Crystal record: Ti3SiN2 (P63/mmc)

Ti3SiN2 was modelled from Ti3GeN2 (P63/mmc) by replacing Ge by Si.

How was it computed?
We optimised the atoms and lattice with plane-wave r2SCAN in our DFT code, keeping the symmetry. For comparison we relaxed it with PBEsol (our DFT code).

Computing times, on virtual CPUs of a shared AMD EPYC server
Method | k-points | One run
r2SCAN (our DFT code) | 13×13×2 | 38 s on 1 CPU
PBEsol (our DFT code) | 13×13×2 | 27 s on 1 CPU
MS-PBEl (VASP) | 13×13×2 | not given
r2SCAN+SOC (our DFT code) | 13×13×2 | 55 s on 2 CPUs
HSE06 (our DFT code) | 12×12×2 | 36 s on 6 CPUs
One run is the wall time to compute the 12-atom cell from scratch, at fixed geometry with those k-points, plus any analysis of its bands, orbitals and charges, which differs between methods.

The resistivity is only the part that phonons cause in a perfect, ordered crystal, by the Boltzmann equation with harmonic phonons and no thermal expansion. In tests, half of 74 compounds measured 1.1 to 2 times r2SCAN's value, or 1.2 to 2.1 times PBEsol's, in part from their defects. A quarter measured more, carbides often several times as much, and a few about a third less than was computed. The mean over directions is the inverse of the mean conductivity, and is near a polycrystal's value.

Where are the atoms?
{"space_group": "P63/mmc (No. 194)", "abc_angstrom": [2.971, 2.971, 17.749], "angles": [90, 90, 120], "sites": [["N", "4f", 0.6667, 0.3333, 0.069], ["Ti", "2a", 0, 0, 0], ["Ti", "4f", 0.3333, 0.6667, 0.1367], ["Si", "2b", 0, 0, 0.25]]}

What is known of its stability?
At 0 K, r2SCAN finds no imaginary vibration in a supercell of 600 atoms.

What does the calculation predict?
Formation energy (eV/atom): r2SCAN gives −1.526, PBEsol gives −1.557
Volume per atom (Å³): r2SCAN gives 11.30, PBEsol gives 11.10
Resistivity from phonons at 300 K (mean over directions), in μΩ cm: r2SCAN gives 53.0, PBEsol gives 45.2
Bulk modulus (GPa): PBEsol gives 221

It has no band gap in r2SCAN, and the states at the Fermi level are mainly Ti d. It has none in HSE06 either.